Relaxed structures: BaBO3

In BaBO3, every Ba atom was replaced by Ca or Sr. Each began in the structure of BaBO3, and the atoms and the lattice relaxed within its symmetry.

BaBO3 (P1), relaxed in LDA (VASP):
10
Lattice="3.8039 -0.066 -0.05 0.2082 5.2979 0.0158 1.6102 2.4378 7.2809" pbc="T T T"
Ba 3.701 5.209 -0.004
O 1.598 3.181 0.468
B 1.526 2.385 1.606
O 1.997 1.15 1.703
O 3.869 4.04 2.391
O 0.842 2.907 2.717
Ba 1.983 5.058 3.88
O 4.051 6.013 5.59
O 3.126 3.865 6.092
B 3.498 5.114 6.431

BaBO3 (P1), relaxed in SCAN+rVV10 (VASP):
10
Lattice="3.8067 -0.0346 0.0045 0.253 5.4149 0.0292 1.7361 2.518 7.3669" pbc="T T T"
O 1.644 3.213 0.524
O 1.994 1.158 1.736
B 1.551 2.406 1.654
O 3.934 4.154 2.473
O 0.885 2.946 2.771
Ba 2.01 5.168 3.97
O 4.071 6.303 5.73
O 3.396 4.043 6.15
B 3.653 5.307 6.542
Ba 5.582 7.871 7.392

CaBO3 (P1), relaxed in PBEsol (our DFT code):
10
Lattice="3.5121 -0.0915 -0.085 0.1526 4.937 0.1295 1.3978 2.4213 6.8202" pbc="T T T"
Ca 3.136 4.75 0.073
O 1.344 3.074 0.414
B 1.434 2.311 1.594
O 2.043 1.137 1.659
O 3.559 3.96 2.327
O 0.81 2.846 2.733
Ca 1.842 4.778 3.655
O 3.786 5.54 5.128
O 2.567 3.564 5.777
B 3.066 4.804 6.001

CaBO3 (P1), relaxed in SCAN+rVV10 (VASP):
10
Lattice="3.5063 -0.0955 -0.0898 0.1462 4.9323 0.1352 1.383 2.4251 6.8281" pbc="T T T"
Ca 3.136 4.741 0.067
O 1.34 3.063 0.423
O 2.034 1.128 1.645
B 1.427 2.298 1.599
O 3.533 3.941 2.331
O 0.812 2.817 2.742
Ca 1.823 4.785 3.67
O 3.757 5.561 5.144
O 2.553 3.585 5.771
B 3.047 4.817 6.011

SrBO3 (P1), relaxed in PBEsol (our DFT code):
10
Lattice="3.7231 -0.0744 -0.0795 0.1903 5.1112 0.0852 1.5125 2.4466 7.1002" pbc="T T T"
Sr 3.423 4.957 0.041
O 1.491 3.144 0.429
B 1.517 2.373 1.604
O 2.088 1.181 1.705
O 3.81 4.037 2.376
O 0.866 2.904 2.736
Sr 1.977 4.926 3.795
O 4 5.719 5.39
O 2.812 3.713 6.005
B 3.307 4.947 6.261

SrBO3 (P1), relaxed in LDA (VASP):
10
Lattice="3.6508 -0.0916 -0.1016 0.1611 5.0476 0.0786 1.427 2.403 7.0156" pbc="T T T"
Sr 3.364 4.893 0.019
O 1.447 3.105 0.418
B 1.47 2.331 1.583
O 2.029 1.137 1.662
O 3.65 3.925 2.325
O 0.8 2.832 2.707
Sr 1.871 4.864 3.745
O 3.877 5.664 5.309
O 2.723 3.652 5.901
B 3.193 4.885 6.171

SrBO3 (P1), relaxed in SCAN+rVV10 (VASP):
10
Lattice="3.7006 -0.0845 -0.0881 0.1744 5.1122 0.0764 1.479 2.4313 7.1053" pbc="T T T"
Sr 3.435 4.963 0.026
O 1.484 3.129 0.433
B 1.491 2.35 1.599
O 2.038 1.15 1.676
O 3.735 3.993 2.368
O 0.841 2.861 2.735
Sr 1.918 4.935 3.799
O 3.941 5.744 5.399
O 2.801 3.719 5.979
B 3.271 4.949 6.259

SrBO3 (P1), held on the lattice of BaBO3, relaxed in r2SCAN (our DFT code):
10
Lattice="3.9146 -0.0361 -0.0328 0.2577 5.4025 0.0073 1.7118 2.4847 7.4233" pbc="T T T"
Sr 3.561 5.256 0.051
O 1.663 3.251 0.406
B 1.66 2.552 1.629
O 2.199 1.359 1.847
O 4.215 4.419 2.394
O 1.058 3.217 2.733
Sr 2.231 5.209 3.87
O 4.209 5.758 5.603
O 3.057 3.783 6.428
B 3.57 5.03 6.556

SrBO3 (P1), held on the lattice of BaBO3, relaxed in PBEsol (our DFT code):
10
Lattice="3.917 -0.0537 -0.0538 0.233 5.344 0.0074 1.661 2.4527 7.37" pbc="T T T"
Sr 3.525 5.187 0.034
O 1.64 3.229 0.389
B 1.638 2.524 1.612
O 2.188 1.331 1.834
O 4.179 4.357 2.362
O 1.018 3.179 2.716
Sr 2.201 5.14 3.833
O 4.181 5.677 5.545
O 2.996 3.71 6.37
B 3.517 4.96 6.495

SrBO3 (P1), held on the lattice of BaBO3, relaxed in SCAN+rVV10 (VASP):
10
Lattice="3.8055 -0.0348 0.0062 0.2527 5.4169 0.0294 1.7387 2.519 7.3676" pbc="T T T"
Sr 3.488 5.258 0.082
O 1.617 3.255 0.439
B 1.625 2.543 1.655
O 2.16 1.345 1.844
O 4.104 4.427 2.431
O 1.036 3.203 2.76
Sr 2.192 5.236 3.886
O 4.164 5.858 5.59
O 3.054 3.845 6.369
B 3.549 5.095 6.53
